Relaxed structures: Li2PdO2

Biaxial strain was applied to Li2PdO2 in the (100) plane. Positive strain is tensile. The atoms and the rest of the lattice relaxed, so that the only stress is the imposed one.

Li2PdO2 (Immm), relaxed in PBE (VASP):
{"group": "Immm", "cell": {"a": 3.025, "b": 3.796, "c": 9.255}, "sites": [["Li", "4i", 0, 0, 0.3015], ["O", "4j", 0, 0.5, 0.3495], ["Pd", "2a", 0, 0, 0]]}

Li2PdO2 (Immm), +1% biaxial strain in the (100) plane, relaxed in PBE (VASP):
{"group": "Immm", "cell": {"a": 3.009, "b": 3.834, "c": 9.348}, "sites": [["Li", "4i", 0, 0, 0.3012], ["O", "4j", 0, 0.5, 0.3497], ["Pd", "2a", 0, 0, 0]]}

Li2PdO2 (Immm), +2% biaxial strain in the (100) plane, relaxed in PBE (VASP):
{"group": "Immm", "cell": {"a": 2.995, "b": 3.872, "c": 9.44}, "sites": [["Li", "4i", 0, 0, 0.3008], ["O", "4j", 0, 0.5, 0.3499], ["Pd", "2a", 0, 0, 0]]}

Li2PdO2 (Immm), +3% biaxial strain in the (100) plane, relaxed in PBE (VASP):
{"group": "Immm", "cell": {"a": 2.98, "b": 3.91, "c": 9.533}, "sites": [["Li", "4i", 0, 0, 0.3003], ["O", "4j", 0, 0.5, 0.3501], ["Pd", "2a", 0, 0, 0]]}

Li2PdO2 (Immm), +3% biaxial strain in the (100) plane, other dimensions held, relaxed in PBE (VASP):
{"group": "Immm", "cell": {"a": 3.025, "b": 3.91, "c": 9.533}, "sites": [["Li", "4i", 0, 0, 0.3001], ["O", "4j", 0, 0.5, 0.3513], ["Pd", "2a", 0, 0, 0]]}
